Relaxed structures: Ca5Ir3O12

In Ca5Ir3O12, one Ca atom in 10 (7-fold site) was replaced by Mg, Zr or Hf. All runs used one cell of 40 atoms, in which the atoms and the lattice relaxed.

Mg substituting for Ca (7-fold site) in Ca5Ir3O12 (P-62m), 1 in 10, relaxed in r2SCAN:
{"group": "Amm2", "cell": {"a": 6.366, "b": 16.076, "c": 9.354}, "sites": [["Ca", "2b", 0.5, 0, 0.2802], ["Ca", "4d", 0, 0.143, 0.8571], ["Ca", "4d", 0, 0.1662, 0.4986], ["Ca", "4e", 0.5, 0.1442, 0.8563], ["Ca", "4e", 0.5, 0.1642, 0.4965], ["Ir", "4c", 0.2506, 0, 0.6665], ["Ir", "8f", 0.2487, 0.1634, 0.1661], ["Mg", "2a", 0, 0, 0.3154], ["O", "2a", 0, 0, 0.5388], ["O", "2a", 0, 0, 0.7976], ["O", "2b", 0.5, 0, 0.539], ["O", "2b", 0.5, 0, 0.7981], ["O", "4d", 0, 0.0972, 0.1001], ["O", "4d", 0, 0.2273, 0.2316], ["O", "4e", 0.5, 0.099, 0.0978], ["O", "4e", 0.5, 0.2253, 0.2348], ["O", "8f", 0.238, 0.0948, 0.3412], ["O", "8f", 0.2495, 0.2233, 0.9818], ["O", "8f", 0.2508, 0.1226, 0.6739]]}

Mg substituting for Ca (7-fold site) in Ca5Ir3O12 (P-62m), 1 in 10, relaxed in PBEsol:
{"group": "Amm2", "cell": {"a": 6.356, "b": 15.992, "c": 9.296}, "sites": [["Ca", "2b", 0.5, 0, 0.2808], ["Ca", "4d", 0, 0.143, 0.8572], ["Ca", "4d", 0, 0.1662, 0.4985], ["Ca", "4e", 0.5, 0.1443, 0.8562], ["Ca", "4e", 0.5, 0.1644, 0.4968], ["Ir", "4c", 0.2505, 0, 0.667], ["Ir", "8f", 0.2488, 0.1635, 0.1659], ["Mg", "2a", 0, 0, 0.3132], ["O", "2a", 0, 0, 0.5393], ["O", "2a", 0, 0, 0.7982], ["O", "2b", 0.5, 0, 0.5394], ["O", "2b", 0.5, 0, 0.7985], ["O", "4d", 0, 0.0969, 0.1006], ["O", "4d", 0, 0.2274, 0.2312], ["O", "4e", 0.5, 0.099, 0.0978], ["O", "4e", 0.5, 0.2257, 0.2341], ["O", "8f", 0.239, 0.095, 0.3423], ["O", "8f", 0.2494, 0.2235, 0.9806], ["O", "8f", 0.2508, 0.1231, 0.6741]]}

Zr substituting for Ca (7-fold site) in Ca5Ir3O12 (P-62m), 1 in 10, relaxed in r2SCAN:
{"group": "Amm2", "cell": {"a": 6.429, "b": 15.995, "c": 9.341}, "sites": [["Ca", "2b", 0.5, 0, 0.2854], ["Ca", "4d", 0, 0.1425, 0.8563], ["Ca", "4d", 0, 0.1696, 0.5047], ["Ca", "4e", 0.5, 0.1437, 0.8561], ["Ca", "4e", 0.5, 0.1668, 0.502], ["Ir", "4c", 0.2518, 0, 0.6651], ["Ir", "8f", 0.2505, 0.162, 0.1648], ["O", "2a", 0, 0, 0.5332], ["O", "2a", 0, 0, 0.7953], ["O", "2b", 0.5, 0, 0.5393], ["O", "2b", 0.5, 0, 0.7971], ["O", "4d", 0, 0.0893, 0.1052], ["O", "4d", 0, 0.2254, 0.2298], ["O", "4e", 0.5, 0.097, 0.1], ["O", "4e", 0.5, 0.2257, 0.2328], ["O", "8f", 0.2325, 0.0909, 0.3448], ["O", "8f", 0.2498, 0.1236, 0.6737], ["O", "8f", 0.2499, 0.2225, 0.9804], ["Zr", "2a", 0, 0, 0.2903]]}

Zr substituting for Ca (7-fold site) in Ca5Ir3O12 (P-62m), 1 in 10, relaxed in PBEsol:
{"group": "Amm2", "cell": {"a": 6.414, "b": 15.892, "c": 9.289}, "sites": [["Ca", "2b", 0.5, 0, 0.2859], ["Ca", "4d", 0, 0.1427, 0.8559], ["Ca", "4d", 0, 0.1697, 0.5049], ["Ca", "4e", 0.5, 0.1438, 0.8561], ["Ca", "4e", 0.5, 0.1669, 0.5026], ["Ir", "4c", 0.2516, 0, 0.6655], ["Ir", "8f", 0.2505, 0.1615, 0.1646], ["O", "2a", 0, 0, 0.534], ["O", "2a", 0, 0, 0.7957], ["O", "2b", 0.5, 0, 0.5393], ["O", "2b", 0.5, 0, 0.7971], ["O", "4d", 0, 0.0893, 0.1045], ["O", "4d", 0, 0.2252, 0.2297], ["O", "4e", 0.5, 0.0964, 0.0996], ["O", "4e", 0.5, 0.2253, 0.2324], ["O", "8f", 0.2323, 0.0908, 0.3458], ["O", "8f", 0.2499, 0.1243, 0.6739], ["O", "8f", 0.2501, 0.2226, 0.9797], ["Zr", "2a", 0, 0, 0.2898]]}

Hf substituting for Ca (7-fold site) in Ca5Ir3O12 (P-62m), 1 in 10, relaxed in r2SCAN:
{"group": "Amm2", "cell": {"a": 6.428, "b": 15.985, "c": 9.332}, "sites": [["Ca", "2b", 0.5, 0, 0.2848], ["Ca", "4d", 0, 0.1422, 0.8568], ["Ca", "4d", 0, 0.1697, 0.5045], ["Ca", "4e", 0.5, 0.1438, 0.856], ["Ca", "4e", 0.5, 0.1667, 0.5017], ["Hf", "2a", 0, 0, 0.2919], ["Ir", "4c", 0.2519, 0, 0.6647], ["Ir", "8f", 0.2504, 0.1619, 0.165], ["O", "2a", 0, 0, 0.5322], ["O", "2a", 0, 0, 0.7949], ["O", "2b", 0.5, 0, 0.539], ["O", "2b", 0.5, 0, 0.7969], ["O", "4d", 0, 0.0883, 0.1067], ["O", "4d", 0, 0.2252, 0.2301], ["O", "4e", 0.5, 0.097, 0.0999], ["O", "4e", 0.5, 0.2257, 0.2331], ["O", "8f", 0.2318, 0.0903, 0.3444], ["O", "8f", 0.2496, 0.1236, 0.6735], ["O", "8f", 0.2497, 0.2224, 0.9804]]}

Hf substituting for Ca (7-fold site) in Ca5Ir3O12 (P-62m), 1 in 10, relaxed in PBEsol:
{"group": "Amm2", "cell": {"a": 6.413, "b": 15.888, "c": 9.281}, "sites": [["Ca", "2b", 0.5, 0, 0.2852], ["Ca", "4d", 0, 0.1424, 0.8563], ["Ca", "4d", 0, 0.1698, 0.5047], ["Ca", "4e", 0.5, 0.1438, 0.856], ["Ca", "4e", 0.5, 0.1668, 0.5023], ["Hf", "2a", 0, 0, 0.2915], ["Ir", "4c", 0.2517, 0, 0.6652], ["Ir", "8f", 0.2504, 0.1615, 0.1647], ["O", "2a", 0, 0, 0.5331], ["O", "2a", 0, 0, 0.7955], ["O", "2b", 0.5, 0, 0.539], ["O", "2b", 0.5, 0, 0.797], ["O", "4d", 0, 0.0884, 0.106], ["O", "4d", 0, 0.2251, 0.2299], ["O", "4e", 0.5, 0.0965, 0.0995], ["O", "4e", 0.5, 0.2254, 0.2325], ["O", "8f", 0.2319, 0.0904, 0.3455], ["O", "8f", 0.2498, 0.1243, 0.6737], ["O", "8f", 0.2499, 0.2226, 0.9796]]}

Hf substituting for Ca (7-fold site) in Ca5Ir3O12 (P-62m), 1 in 10, relaxed in r2SCAN+rVV10:
{"group": "Amm2", "cell": {"a": 6.413, "b": 15.92, "c": 9.283}, "sites": [["Ca", "2b", 0.5, 0, 0.2844], ["Ca", "4d", 0, 0.1421, 0.8571], ["Ca", "4d", 0, 0.1696, 0.5044], ["Ca", "4e", 0.5, 0.1436, 0.8561], ["Ca", "4e", 0.5, 0.1664, 0.501], ["Hf", "2a", 0, 0, 0.2917], ["Ir", "4c", 0.2518, 0, 0.6653], ["Ir", "8f", 0.2504, 0.162, 0.1648], ["O", "2a", 0, 0, 0.5323], ["O", "2a", 0, 0, 0.7963], ["O", "2b", 0.5, 0, 0.5387], ["O", "2b", 0.5, 0, 0.7981], ["O", "4d", 0, 0.0881, 0.106], ["O", "4d", 0, 0.2256, 0.2304], ["O", "4e", 0.5, 0.0967, 0.0993], ["O", "4e", 0.5, 0.226, 0.2332], ["O", "8f", 0.2321, 0.0904, 0.3452], ["O", "8f", 0.2497, 0.124, 0.6736], ["O", "8f", 0.2498, 0.2228, 0.9797]]}
